Relaxed structures: Ag2In3Bi

In Ag2In3Bi, every Ag atom was replaced by Ni, Cu or Pd. Each began in the structure of Ag2In3Bi, and the atoms and the lattice relaxed within its symmetry.

Ag2In3Bi (Fmm2), relaxed in PBEsol (our DFT code):
{"group": "Fmm2", "cell": {"a": 5.65, "b": 9.91, "c": 9.835}, "sites": [["Ag", "8b", 0.25, 0.25, 0.2438], ["Bi", "4a", 0, 0, 0.8504], ["In", "4a", 0, 0, 0.1671], ["In", "8c", 0, 0.156, 0.4974]]}

Ag2In3Bi (Fmm2), relaxed in BEEF-vdW (VASP):
{"group": "Fmm2", "cell": {"a": 5.813, "b": 10.249, "c": 10.402}, "sites": [["Ag", "8b", 0.25, 0.25, 0.2556], ["Bi", "4a", 0, 0, 0.1482], ["In", "4a", 0, 0, 0.8355], ["In", "8c", 0, 0.1564, 0.5025]]}

Ag2In3Bi (Fmm2), relaxed in HSE06 (our DFT code):
{"group": "Fmm2", "cell": {"a": 5.739, "b": 10.025, "c": 9.986}, "sites": [["Ag", "8b", 0.25, 0.25, 0.2448], ["Bi", "4a", 0, 0, 0.8519], ["In", "4a", 0, 0, 0.1653], ["In", "8c", 0, 0.1554, 0.4966]]}

Ni2In3Bi (Fmm2), relaxed in BEEF-vdW (VASP):
{"group": "Fmm2", "cell": {"a": 5.584, "b": 9.287, "c": 9.463}, "sites": [["Bi", "4a", 0, 0, 0.1607], ["In", "4a", 0, 0, 0.8264], ["In", "8c", 0, 0.1692, 0.5004], ["Ni", "8b", 0.25, 0.25, 0.256]]}

Ni2In3Bi (Fmm2), relaxed in HSE06 (our DFT code):
{"group": "Fmm2", "cell": {"a": 5.583, "b": 9.037, "c": 9.15}, "sites": [["Bi", "4a", 0, 0, 0.1648], ["In", "4a", 0, 0, 0.8229], ["In", "8c", 0, 0.1728, 0.5005], ["Ni", "8b", 0.25, 0.25, 0.2556]]}

Cu2In3Bi (Fmm2), relaxed in BEEF-vdW (VASP):
{"group": "Fmm2", "cell": {"a": 5.555, "b": 9.815, "c": 9.898}, "sites": [["Bi", "4a", 0, 0, 0.1586], ["Cu", "8b", 0.25, 0.25, 0.2541], ["In", "4a", 0, 0, 0.8334], ["In", "8c", 0, 0.1641, 0.4999]]}

Cu2In3Bi (Fmm2), relaxed in r2SCAN (our DFT code):
{"group": "Fmm2", "cell": {"a": 5.463, "b": 9.567, "c": 9.544}, "sites": [["Bi", "4a", 0, 0, 0.8404], ["Cu", "8b", 0.25, 0.25, 0.2455], ["In", "4a", 0, 0, 0.1686], ["In", "8c", 0, 0.1653, 0.5]]}

Cu2In3Bi (Fmm2), relaxed in HSE06 (our DFT code):
{"group": "Fmm2", "cell": {"a": 5.54, "b": 9.545, "c": 9.615}, "sites": [["Bi", "4a", 0, 0, 0.158], ["Cu", "8b", 0.25, 0.25, 0.2536], ["In", "4a", 0, 0, 0.8326], ["In", "8c", 0, 0.1639, 0.5011]]}

Pd2In3Bi (Fmm2), relaxed in BEEF-vdW (VASP):
{"group": "Fmm2", "cell": {"a": 5.843, "b": 9.619, "c": 9.703}, "sites": [["Bi", "4a", 0, 0, 0.1535], ["In", "4a", 0, 0, 0.8279], ["In", "8c", 0, 0.1631, 0.5024], ["Pd", "8b", 0.25, 0.25, 0.2569]]}

Pd2In3Bi (Fmm2), relaxed in r2SCAN (our DFT code):
{"group": "Fmm2", "cell": {"a": 5.728, "b": 9.403, "c": 9.492}, "sites": [["Bi", "4a", 0, 0, 0.1527], ["In", "4a", 0, 0, 0.8266], ["In", "8c", 0, 0.1627, 0.5026], ["Pd", "8b", 0.25, 0.25, 0.2577]]}

Pd2In3Bi (Fmm2), relaxed in HSE06 (our DFT code):
{"group": "Fmm2", "cell": {"a": 5.772, "b": 9.377, "c": 9.432}, "sites": [["Bi", "4a", 0, 0, 0.1539], ["In", "4a", 0, 0, 0.8259], ["In", "8c", 0, 0.1637, 0.5028], ["Pd", "8b", 0.25, 0.25, 0.2573]]}

Ni2In3Bi (Fmm2), held on the lattice of Ag2In3Bi, relaxed in PBEsol (our DFT code):
{"group": "Fmm2", "cell": {"a": 5.65, "b": 9.91, "c": 9.835}, "sites": [["Bi", "4a", 0, 0, 0.8324], ["In", "4a", 0, 0, 0.1787], ["In", "8c", 0, 0.1919, 0.5006], ["Ni", "8b", 0.25, 0.25, 0.2439]]}

Ni2In3Bi (Fmm2), held on the lattice of Ag2In3Bi, relaxed in BEEF-vdW (VASP):
{"group": "Fmm2", "cell": {"a": 5.813, "b": 10.249, "c": 10.403}, "sites": [["Bi", "4a", 0, 0, 0.1653], ["In", "4a", 0, 0, 0.8186], ["In", "8c", 0, 0.184, 0.4968], ["Ni", "8b", 0.25, 0.25, 0.2613]]}

Ni2In3Bi (Fmm2), held on the lattice of Ag2In3Bi, relaxed in r2SCAN (our DFT code) (doubtful: this method may have relaxed the cell to another structure than the given one):
{"group": "Fmm2", "cell": {"a": 5.778, "b": 9.956, "c": 9.905}, "sites": [["Bi", "4a", 0, 0, 0.8127], ["In", "4a", 0, 0, 0.1953], ["In", "8c", 0, 0.2368, 0.5017], ["Ni", "8b", 0.25, 0.25, 0.2443]]}

Ni2In3Bi (Fmm2), held on the lattice of Ag2In3Bi, relaxed in HSE06 (our DFT code) (doubtful: this method may have relaxed the cell to another structure than the given one):
{"group": "Fmm2", "cell": {"a": 5.739, "b": 10.023, "c": 9.987}, "sites": [["Bi", "4a", 0, 0, 0.8186], ["In", "4a", 0, 0, 0.1903], ["In", "8c", 0, 0.2214, 0.502], ["Ni", "8b", 0.25, 0.25, 0.2435]]}
